Relaxed structures: Ti4Mo4C5

In Ti4Mo4C5, one Ti atom in 8 (site 2 of 3) was replaced by Mg or Hf. All runs used one cell of 26 atoms, in which the atoms and the lattice relaxed.

Mg substituting for Ti (site 2 of 3) in Ti4Mo4C5 (Cm), 1 in 8, relaxed in PBE:
26
Lattice="1.7752 -3.0633 4.9904 1.7752 3.0633 4.9904 -10.3858 0 -0.0172" pbc="T T T"
Mo -8.574 0 1.107
Ti -3.525 0 1.276
C -6.926 0 2.51
C -1.743 0 2.482
Ti -7.681 -1.596 3.712
Ti -2.501 -1.473 3.735
Mg 0.178 0 3.675
Ti -2.501 1.473 3.735
Ti -7.681 1.596 3.712
Mo -5.219 0 3.805
C -0.842 -1.561 5.02
C -6.014 -1.538 4.955
C -3.386 0 4.972
C -6.014 1.538 4.955
C -0.842 1.561 5.02
Mo -4.315 -1.493 6.229
Ti -6.863 0 6.232
Mo -1.626 0 6.163
Mo -4.315 1.493 6.229
Mo 0.82 -1.6 6.258
Mo 0.82 1.6 6.258
C -5.118 0 7.48
C 0.068 0 7.509
Ti -3.366 0 8.686
Mo 1.705 0 8.847
C -6.817 0 9.948

Hf substituting for Ti (site 2 of 3) in Ti4Mo4C5 (Cm), 1 in 8, relaxed in PBE:
26
Lattice="1.7663 -3.059 4.9772 1.7663 3.059 4.9772 -10.4475 0 0.0229" pbc="T T T"
Mo -8.638 0 1.16
Ti -3.485 0 1.272
C -6.96 0 2.529
C -1.775 0 2.492
Ti -7.738 -1.592 3.739
Ti -2.552 -1.479 3.734
Hf 0.104 0 3.692
Ti -2.552 1.479 3.734
Ti -7.738 1.592 3.739
Mo -5.273 0 3.825
C -0.886 -1.553 5.009
C -6.067 -1.526 4.987
C -3.439 0 4.971
C -6.067 1.526 4.987
C -0.886 1.553 5.009
Mo 0.856 -1.564 6.237
Mo -4.366 -1.491 6.246
Ti -6.921 0 6.25
Mo -1.679 0 6.154
Mo -4.366 1.491 6.246
Mo 0.856 1.564 6.237
C -5.181 0 7.486
C 0.017 0 7.501
Ti -3.434 0 8.703
Mo 1.704 0 8.799
C -6.885 0 9.954
